Fe2Rh6Cu (C2/m)

This crystal was derived from Fe2Pt6Cu (C2/m) by replacing Pt by Rh.

Method
GPAW relaxed the cell in PBEsol, with GPAW's PBE PAW data sets, plane waves to 600 eV, Gaussian smearing of 0.1 eV. A copy was also relaxed with the machine-learned potential MACE-MPA-0.

Computing times, on virtual CPUs of a shared Intel Xeon server
Method | k-points | One run
PBEsol (GPAW) | 9×9×4 | 5.8 min on 8 CPUs
MACE-MPA-0 | n/a | under 1 s on 1 CPU
PBEsol+DMFT (w2dynamics) | 10×10×4 | not given
One run is the wall time to compute the 9-atom cell from scratch, at fixed geometry with those k-points, plus any analysis of its bands, orbitals and charges, which differs between methods. DMFT's k-points and times are for primitive cells, which can have fewer atoms, and one run covers its bands and all the iterations of its loop.

The density of states is a broadened average over interpolated bands, and can be 20% or more from the value at the Fermi level itself. The spins were started parallel, and another order may lie lower.

Structure
The crystal is monoclinic (C2/m). Its primitive cell in POSCAR format:
Fe2Rh6Cu
1.0
4.1235 -1.887 0.0037
4.1235 1.887 0.0037
-2.2588 0 7.5403
Fe Cu Rh
2 1 6
Direct
0.3304 0.3304 0.7828
0.6696 0.6696 0.2172
0 0 0
0.002 0.002 0.3307
0.998 0.998 0.6693
0.3332 0.3332 0.446
0.6668 0.6668 0.554
0.3352 0.3352 0.1111
0.6648 0.6648 0.8889

Properties
Formation energy (eV/atom): PBEsol gives 0.020, MACE-MPA-0 gives 0.002
Spin moment per atom (μB): PBEsol gives 0.65
Volume per atom (Å³): PBEsol gives 13.04, MACE-MPA-0 gives 13.67
Bulk modulus (GPa): MACE-MPA-0 gives 211
Density of states at E_F (states/eV per atom): PBEsol gives 1.29

It has no band gap in PBEsol, and the states at the Fermi level are mainly Rh d and Fe d. Dynamical mean-field theory (PBEsol+DMFT in w2dynamics; U = 9.4 eV and J = 0.98 eV on Cu d; U = 6.6 eV and J = 0.82 eV on Fe d; U = 4.5 eV and J = 0.67 eV on Rh d) describes the paramagnet at 600 K. Such results depend on U and J. The paramagnet is a bad metal, in which d electrons of Fe scatter too strongly to form quasiparticles, so it has no mass enhancement. It has unscreened d moments of up to 2.4 μB.

Stability
At 0 K, MACE-MPA-0 finds no imaginary vibration in a supercell of 72 atoms.